Relaxed structures: GeSi5C2

Hydrostatic pressure was applied to GeSi5C2. The atoms and the lattice relaxed at each pressure.

GeSi5C2 (Amm2), relaxed in LDA (VASP):
{"group": "Amm2", "cell": {"a": 3.381, "b": 6.967, "c": 10.069}, "sites": [["C", "4e", 0.5, 0.2409, 0.5028], ["Ge", "2b", 0.5, 0, 0.8991], ["Si", "2a", 0, 0, 0.2478], ["Si", "2a", 0, 0, 0.7438], ["Si", "2b", 0.5, 0, 0.4005], ["Si", "4d", 0, 0.2493, 0.6015]]}

GeSi5C2 (Amm2), relaxed in vdW-DF3-opt2 (Quantum ESPRESSO):
{"group": "Amm2", "cell": {"a": 3.439, "b": 7.017, "c": 10.106}, "sites": [["C", "4e", 0.5, 0.241, 0.503], ["Ge", "2b", 0.5, 0, 0.8971], ["Si", "2a", 0, 0, 0.2484], ["Si", "2a", 0, 0, 0.7453], ["Si", "2b", 0.5, 0, 0.3986], ["Si", "4d", 0, 0.2491, 0.6024]]}

GeSi5C2 (Amm2), relaxed in TPSS (VASP):
{"group": "Amm2", "cell": {"a": 3.421, "b": 7.052, "c": 10.107}, "sites": [["C", "4e", 0.5, 0.2384, 0.5034], ["Ge", "2b", 0.5, 0, 0.8987], ["Si", "2a", 0, 0, 0.2473], ["Si", "2a", 0, 0, 0.7438], ["Si", "2b", 0.5, 0, 0.3984], ["Si", "4d", 0, 0.2486, 0.6024]]}

GeSi5C2 (Amm2), at 1.5 GPa, relaxed in r2SCAN (our DFT code):
{"group": "Amm2", "cell": {"a": 3.428, "b": 6.953, "c": 10.034}, "sites": [["C", "4e", 0.5, 0.2419, 0.5029], ["Ge", "2b", 0.5, 0, 0.8965], ["Si", "2a", 0, 0, 0.2489], ["Si", "2a", 0, 0, 0.7457], ["Si", "2b", 0.5, 0, 0.3984], ["Si", "4d", 0, 0.2492, 0.6023]]}

GeSi5C2 (Amm2), at 1.5 GPa, relaxed in PBEsol (our DFT code):
{"group": "Amm2", "cell": {"a": 3.368, "b": 6.971, "c": 10.079}, "sites": [["C", "4e", 0.5, 0.2416, 0.5025], ["Ge", "2b", 0.5, 0, 0.8999], ["Si", "2a", 0, 0, 0.2475], ["Si", "2a", 0, 0, 0.7437], ["Si", "2b", 0.5, 0, 0.4012], ["Si", "4d", 0, 0.2493, 0.6014]]}

GeSi5C2 (Amm2), at 1.5 GPa, relaxed in LDA (VASP):
{"group": "Amm2", "cell": {"a": 3.363, "b": 6.944, "c": 10.041}, "sites": [["C", "4e", 0.5, 0.2409, 0.5028], ["Ge", "2b", 0.5, 0, 0.8996], ["Si", "2a", 0, 0, 0.2476], ["Si", "2a", 0, 0, 0.7437], ["Si", "2b", 0.5, 0, 0.4008], ["Si", "4d", 0, 0.2493, 0.6014]]}

GeSi5C2 (Amm2), at 1.5 GPa, relaxed in vdW-DF3-opt2 (Quantum ESPRESSO):
{"group": "Amm2", "cell": {"a": 3.422, "b": 6.987, "c": 10.075}, "sites": [["C", "4e", 0.5, 0.2412, 0.5029], ["Ge", "2b", 0.5, 0, 0.8975], ["Si", "2a", 0, 0, 0.2483], ["Si", "2a", 0, 0, 0.7452], ["Si", "2b", 0.5, 0, 0.3989], ["Si", "4d", 0, 0.2492, 0.6022]]}

GeSi5C2 (Amm2), at 1.5 GPa, relaxed in TPSS (VASP):
{"group": "Amm2", "cell": {"a": 3.4, "b": 7.027, "c": 10.08}, "sites": [["C", "4e", 0.5, 0.2384, 0.5033], ["Ge", "2b", 0.5, 0, 0.8994], ["Si", "2a", 0, 0, 0.247], ["Si", "2a", 0, 0, 0.7437], ["Si", "2b", 0.5, 0, 0.3988], ["Si", "4d", 0, 0.2486, 0.6022]]}

GeSi5C2 (Amm2), at 1.5 GPa, relaxed in HSE06 (our DFT code):
{"group": "Amm2", "cell": {"a": 3.424, "b": 6.93, "c": 10.028}, "sites": [["C", "4e", 0.5, 0.2424, 0.5029], ["Ge", "2b", 0.5, 0, 0.8968], ["Si", "2a", 0, 0, 0.2492], ["Si", "2a", 0, 0, 0.7457], ["Si", "2b", 0.5, 0, 0.3987], ["Si", "4d", 0, 0.2493, 0.602]]}

GeSi5C2 (Amm2), at 3 GPa, relaxed in r2SCAN (our DFT code):
{"group": "Amm2", "cell": {"a": 3.413, "b": 6.924, "c": 10.008}, "sites": [["C", "4e", 0.5, 0.242, 0.5029], ["Ge", "2b", 0.5, 0, 0.8969], ["Si", "2a", 0, 0, 0.2488], ["Si", "2a", 0, 0, 0.7457], ["Si", "2b", 0.5, 0, 0.3986], ["Si", "4d", 0, 0.2492, 0.6021]]}

GeSi5C2 (Amm2), at 3 GPa, relaxed in PBEsol (our DFT code):
{"group": "Amm2", "cell": {"a": 3.347, "b": 6.954, "c": 10.052}, "sites": [["C", "4e", 0.5, 0.2415, 0.5023], ["Ge", "2b", 0.5, 0, 0.9005], ["Si", "2a", 0, 0, 0.2471], ["Si", "2a", 0, 0, 0.7436], ["Si", "2b", 0.5, 0, 0.4017], ["Si", "4d", 0, 0.2492, 0.6012]]}

GeSi5C2 (Amm2), at 3 GPa, relaxed in LDA (VASP):
{"group": "Amm2", "cell": {"a": 3.345, "b": 6.923, "c": 10.016}, "sites": [["C", "4e", 0.5, 0.241, 0.5027], ["Ge", "2b", 0.5, 0, 0.9], ["Si", "2a", 0, 0, 0.2475], ["Si", "2a", 0, 0, 0.7435], ["Si", "2b", 0.5, 0, 0.4012], ["Si", "4d", 0, 0.2493, 0.6013]]}

GeSi5C2 (Amm2), at 3 GPa, relaxed in vdW-DF3-opt2 (Quantum ESPRESSO):
{"group": "Amm2", "cell": {"a": 3.403, "b": 6.962, "c": 10.047}, "sites": [["C", "4e", 0.5, 0.2413, 0.5028], ["Ge", "2b", 0.5, 0, 0.8979], ["Si", "2a", 0, 0, 0.2482], ["Si", "2a", 0, 0, 0.745], ["Si", "2b", 0.5, 0, 0.3992], ["Si", "4d", 0, 0.2493, 0.602]]}

GeSi5C2 (Amm2), at 3 GPa, relaxed in TPSS (VASP):
{"group": "Amm2", "cell": {"a": 3.378, "b": 7.005, "c": 10.055}, "sites": [["C", "4e", 0.5, 0.2383, 0.5032], ["Ge", "2b", 0.5, 0, 0.9001], ["Si", "2a", 0, 0, 0.2467], ["Si", "2a", 0, 0, 0.7435], ["Si", "2b", 0.5, 0, 0.3992], ["Si", "4d", 0, 0.2486, 0.602]]}

GeSi5C2 (Amm2), at 3 GPa, relaxed in HSE06 (our DFT code):
{"group": "Amm2", "cell": {"a": 3.41, "b": 6.906, "c": 9.996}, "sites": [["C", "4e", 0.5, 0.2425, 0.5028], ["Ge", "2b", 0.5, 0, 0.8971], ["Si", "2a", 0, 0, 0.2492], ["Si", "2a", 0, 0, 0.7456], ["Si", "2b", 0.5, 0, 0.3989], ["Si", "4d", 0, 0.2494, 0.6018]]}

GeSi5C2 (Amm2), at 4.5 GPa, relaxed in r2SCAN (our DFT code):
{"group": "Amm2", "cell": {"a": 3.4, "b": 6.902, "c": 9.974}, "sites": [["C", "4e", 0.5, 0.2421, 0.5029], ["Ge", "2b", 0.5, 0, 0.8971], ["Si", "2a", 0, 0, 0.2488], ["Si", "2a", 0, 0, 0.7457], ["Si", "2b", 0.5, 0, 0.3988], ["Si", "4d", 0, 0.2493, 0.6019]]}

GeSi5C2 (Amm2), at 4.5 GPa, relaxed in PBEsol (our DFT code):
{"group": "Amm2", "cell": {"a": 3.328, "b": 6.934, "c": 10.028}, "sites": [["C", "4e", 0.5, 0.2416, 0.5022], ["Ge", "2b", 0.5, 0, 0.901], ["Si", "2a", 0, 0, 0.2469], ["Si", "2a", 0, 0, 0.7435], ["Si", "2b", 0.5, 0, 0.4021], ["Si", "4d", 0, 0.2492, 0.6011]]}

GeSi5C2 (Amm2), at 4.5 GPa, relaxed in LDA (VASP):
{"group": "Amm2", "cell": {"a": 3.324, "b": 6.906, "c": 9.994}, "sites": [["C", "4e", 0.5, 0.2409, 0.5025], ["Ge", "2b", 0.5, 0, 0.9005], ["Si", "2a", 0, 0, 0.2472], ["Si", "2a", 0, 0, 0.7433], ["Si", "2b", 0.5, 0, 0.4016], ["Si", "4d", 0, 0.2493, 0.6012]]}

GeSi5C2 (Amm2), at 4.5 GPa, relaxed in vdW-DF3-opt2 (Quantum ESPRESSO):
{"group": "Amm2", "cell": {"a": 3.385, "b": 6.937, "c": 10.023}, "sites": [["C", "4e", 0.5, 0.2414, 0.5028], ["Ge", "2b", 0.5, 0, 0.8983], ["Si", "2a", 0, 0, 0.2481], ["Si", "2a", 0, 0, 0.7448], ["Si", "2b", 0.5, 0, 0.3996], ["Si", "4d", 0, 0.2493, 0.6018]]}

GeSi5C2 (Amm2), at 4.5 GPa, relaxed in TPSS (VASP):
{"group": "Amm2", "cell": {"a": 3.356, "b": 6.988, "c": 10.03}, "sites": [["C", "4e", 0.5, 0.2381, 0.5031], ["Ge", "2b", 0.5, 0, 0.9008], ["Si", "2a", 0, 0, 0.2463], ["Si", "2a", 0, 0, 0.7434], ["Si", "2b", 0.5, 0, 0.3996], ["Si", "4d", 0, 0.2485, 0.6019]]}

GeSi5C2 (Amm2), at 4.5 GPa, relaxed in HSE06 (our DFT code):
{"group": "Amm2", "cell": {"a": 3.398, "b": 6.881, "c": 9.968}, "sites": [["C", "4e", 0.5, 0.2425, 0.5028], ["Ge", "2b", 0.5, 0, 0.8974], ["Si", "2a", 0, 0, 0.2492], ["Si", "2a", 0, 0, 0.7456], ["Si", "2b", 0.5, 0, 0.3991], ["Si", "4d", 0, 0.2494, 0.6016]]}
